Relaxed structures: Fe3Ge

One point defect at a time was put into Fe3Ge: Fe vacancy; Fe-on-Ge antisite. The perfect cell has 32 atoms. Its lattice was held, and the atoms relaxed.

A neutral Fe vacancy in Fe3Ge (Pm-3n), 32-atom cell, spin-polarized, relaxed in r2SCAN:
{"group": "I-4m2", "cell": {"a": 9.253, "c": 9.253}, "sites": [["Fe", "2a", 0, 0, 0], ["Fe", "2b", 0, 0, 0.5], ["Fe", "2c", 0, 0.5, 0.25], ["Fe", "4e", 0, 0, 0.2496], ["Fe", "4f", 0, 0.5, 0.5129], ["Fe", "16j", 0.1247, 0.2498, 0.1238], ["Fe", "16j", 0.1254, 0.2467, 0.6223], ["Ge", "8i", 0, 0.2509, 0.8704], ["Ge", "8i", 0, 0.2516, 0.3742]]}

A neutral Fe vacancy in Fe3Ge (Pm-3n), 32-atom cell, spin-polarized, relaxed in PBEsol:
{"group": "I-4m2", "cell": {"a": 9.071, "c": 9.071}, "sites": [["Fe", "2a", 0, 0, 0], ["Fe", "2b", 0, 0, 0.5], ["Fe", "2c", 0, 0.5, 0.25], ["Fe", "4e", 0, 0, 0.25], ["Fe", "4f", 0, 0.5, 0.5139], ["Fe", "16j", 0.1245, 0.2493, 0.1221], ["Fe", "16j", 0.1252, 0.2469, 0.6218], ["Ge", "8i", 0, 0.2521, 0.373], ["Ge", "8i", 0, 0.2543, 0.8677]]}

A neutral Fe-on-Ge antisite in Fe3Ge (Pm-3n), 32-atom cell, spin-polarized, relaxed in r2SCAN:
{"group": "Im-3", "cell": {"a": 9.253}, "sites": [["Fe", "2a", 0, 0, 0], ["Fe", "24g", 0, 0.1235, 0.2486], ["Fe", "24g", 0, 0.3752, 0.2481], ["Ge", "6b", 0, 0, 0.5], ["Ge", "8c", 0.25, 0.25, 0.25]]}

A neutral Fe-on-Ge antisite in Fe3Ge (Pm-3n), 32-atom cell, spin-polarized, relaxed in PBEsol:
{"group": "Im-3", "cell": {"a": 9.071}, "sites": [["Fe", "2a", 0, 0, 0], ["Fe", "24g", 0, 0.1235, 0.2477], ["Fe", "24g", 0, 0.3745, 0.249], ["Ge", "6b", 0, 0, 0.5], ["Ge", "8c", 0.25, 0.25, 0.25]]}
